Relaxed structures: Sn2Ge2Se3Te

In Sn2Ge2Se3Te, a fraction x of the Se atoms was replaced by S. Every composition used one cell of 8 atoms with 3 of these sites, and the atoms and the lattice relaxed.

Sn2Ge2Se2STe (Pm), relaxed in rev-vdW-DF2 (VASP):
{"group": "Pm", "cell": {"a": 4.64, "b": 4.027, "c": 11.166, "beta": 90.42}, "sites": [["Ge", "1a", 0.6529, 0, 0.6076], ["Ge", "1a", 0.8417, 0, 0.1244], ["S", "1b", 0.5157, 0.5, 0.147], ["Se", "1a", 0.988, 0, 0.3479], ["Se", "1b", 0.0072, 0.5, 0.6433], ["Sn", "1b", 0.0749, 0.5, 0.8983], ["Sn", "1b", 0.3985, 0.5, 0.3812], ["Te", "1a", 0.5211, 0, 0.8504]]}

Sn2Ge2SeS2Te (Pm), relaxed in rev-vdW-DF2 (VASP):
{"group": "Pm", "cell": {"a": 4.694, "b": 3.973, "c": 10.987, "beta": 90.54}, "sites": [["Ge", "1a", 0.6822, 0, 0.6042], ["Ge", "1a", 0.8345, 0, 0.1233], ["S", "1b", 0.512, 0.5, 0.151], ["S", "1b", 0.9984, 0.5, 0.6439], ["Se", "1a", 0.9909, 0, 0.352], ["Sn", "1b", 0.0696, 0.5, 0.8879], ["Sn", "1b", 0.3952, 0.5, 0.3884], ["Te", "1a", 0.5172, 0, 0.8493]]}

Sn2Ge2S3Te (Pm), relaxed in rev-vdW-DF2 (VASP):
{"group": "Pm", "cell": {"a": 4.648, "b": 3.938, "c": 10.877, "beta": 90.94}, "sites": [["Ge", "1a", 0.6783, 0, 0.5991], ["Ge", "1a", 0.8477, 0, 0.1323], ["S", "1a", 0.9919, 0, 0.3495], ["S", "1b", 0.516, 0.5, 0.1526], ["S", "1b", 0.9993, 0.5, 0.6399], ["Sn", "1b", 0.0728, 0.5, 0.8905], ["Sn", "1b", 0.3702, 0.5, 0.3905], ["Te", "1a", 0.5237, 0, 0.8456]]}
